Crystal record: MgZn2HgSe4 (I-4)

This crystal was modelled from MgCd2HgTe4 (I-4; itself made from MgCdTe2 by substitution) by replacing Cd by Zn, then replacing Te by Se.

HSE06: hybrid DFT (VASP), gave the structure
G0W0@HSE06: many-body GW (VASP), at the HSE06 geometry
r2SCAN: meta-GGA DFT (VASP), relaxed for itself

Computing times, on virtual CPUs of a shared AMD EPYC server
Method | k-points | One run
HSE06 (VASP) | 3×3×3 | 5.5 min on 8 CPUs
r2SCAN (VASP) | 6×6×6 | 4 min on 6 CPUs
mBJ (VASP) | 6×6×6 | 6.1 min on 1 CPU
TM (VASP) | 6×6×6 | 8.8 min on 2 CPUs
HSE12s (VASP) | 3×3×3 | 3 min on 12 CPUs
G0W0@HSE06 (VASP) | 3×3×3 | 67 min on 16 CPUs
evGW0@r2SCAN (VASP) | 3×3×3 | 40 min on 16 CPUs
One run is the wall time to compute the 8-atom cell from scratch, at fixed geometry with those k-points, plus any analysis of its bands, orbitals and charges, which differs between methods. Semilocal runs correct the energies, forces and stresses of HSE06 (VASP) for a coarse k-mesh, and a single run's time leaves them out.

The G0W0@HSE06 gap is rough, as its basis and k-mesh aren't fully converged. Spin-orbit coupling is left out of the properties listed below, though the crystal holds Hg. The HSE06 k-mesh is coarse, which can put its gap about 0.05 eV off.

The crystal is tetragonal (I-4). Its primitive cell in POSCAR format:
MgZn2HgSe4
1.0
-2.9492 2.9492 5.8302
2.9492 -2.9492 5.8302
2.9492 2.9492 -5.8302
Mg Zn Se Hg
1 2 4 1
Direct
0 0 0
0.25 0.75 0.5
0.5 0.5 0
0.6069 0.6359 0.4859
0.15 0.121 0.5141
0.879 0.3931 0.029
0.3641 0.85 0.971
0.75 0.25 0.5

Property | Method and value
Band gap (eV) | HSE06 gives 1.87, G0W0@HSE06 gives 2.30, r2SCAN gives 1.37
Formation energy (eV/atom) | HSE06 gives −0.857, r2SCAN gives −0.841
Volume per atom (Å³) | HSE06 gives 25.35, r2SCAN gives 25.14
Harmonic-mean electron mass (m_e) | r2SCAN gives 0.123

In HSE06 the gap is direct; the valence edge is mainly Se p; the conduction edge is mainly Se s, Hg s and Zn s. The self-consistent evGW0@r2SCAN in the program VASP gives a band gap of 2.18 eV. Local-orbital PBEsol in the program GPAW disagrees on the band gap, giving 0.79 eV.

At 0 K, the machine-learned potential PET-MAD-S 1.6+D3(BJ) finds no imaginary vibration in a supercell of 64 atoms.